Relaxed structures: Y2AlSi2

A uniaxial stress strained Y2AlSi2 along [010]. Positive strain is tensile. The atoms and the rest of the lattice relaxed, so that the only stress is the imposed one.

Y2AlSi2 (Immm), +1.5% uniaxial strain along [010], relaxed in r2SCAN (VASP):
{"group": "Immm", "cell": {"a": 4.059, "b": 5.784, "c": 8.722}, "sites": [["Al", "2a", 0, 0, 0], ["Si", "4h", 0, 0.2094, 0.5], ["Y", "4j", 0, 0.5, 0.2116]]}

Y2AlSi2 (Immm), +1.5% uniaxial strain along [010], relaxed in PBEsol (VASP):
{"group": "Immm", "cell": {"a": 4.031, "b": 5.738, "c": 8.629}, "sites": [["Al", "2a", 0, 0, 0], ["Si", "4h", 0, 0.2101, 0.5], ["Y", "4j", 0, 0.5, 0.2111]]}

Y2AlSi2 (Immm), +3% uniaxial strain along [010], relaxed in r2SCAN (VASP):
{"group": "Immm", "cell": {"a": 4.045, "b": 5.869, "c": 8.694}, "sites": [["Al", "2a", 0, 0, 0], ["Si", "4h", 0, 0.2085, 0.5], ["Y", "4j", 0, 0.5, 0.2126]]}

Y2AlSi2 (Immm), +3% uniaxial strain along [010], relaxed in PBEsol (VASP):
{"group": "Immm", "cell": {"a": 4.015, "b": 5.823, "c": 8.601}, "sites": [["Al", "2a", 0, 0, 0], ["Si", "4h", 0, 0.2091, 0.5], ["Y", "4j", 0, 0.5, 0.2121]]}

Y2AlSi2 (Immm), +4.5% uniaxial strain along [010], relaxed in r2SCAN (VASP):
{"group": "Immm", "cell": {"a": 4.035, "b": 5.955, "c": 8.668}, "sites": [["Al", "2a", 0, 0, 0], ["Si", "4h", 0, 0.2074, 0.5], ["Y", "4j", 0, 0.5, 0.2135]]}

Y2AlSi2 (Immm), +4.5% uniaxial strain along [010], relaxed in PBEsol (VASP):
{"group": "Immm", "cell": {"a": 4.003, "b": 5.907, "c": 8.577}, "sites": [["Al", "2a", 0, 0, 0], ["Si", "4h", 0, 0.2079, 0.5], ["Y", "4j", 0, 0.5, 0.2131]]}

Y2AlSi2 (Immm), +4.5% uniaxial strain along [010], other dimensions held, relaxed in r2SCAN (VASP):
{"group": "Immm", "cell": {"a": 4.078, "b": 5.955, "c": 8.753}, "sites": [["Al", "2a", 0, 0, 0], ["Si", "4h", 0, 0.2075, 0.5], ["Y", "4j", 0, 0.5, 0.213]]}

Y2AlSi2 (Immm), +4.5% uniaxial strain along [010], other dimensions held, relaxed in PBEsol (VASP):
{"group": "Immm", "cell": {"a": 4.051, "b": 5.907, "c": 8.661}, "sites": [["Al", "2a", 0, 0, 0], ["Si", "4h", 0, 0.2082, 0.5], ["Y", "4j", 0, 0.5, 0.2125]]}
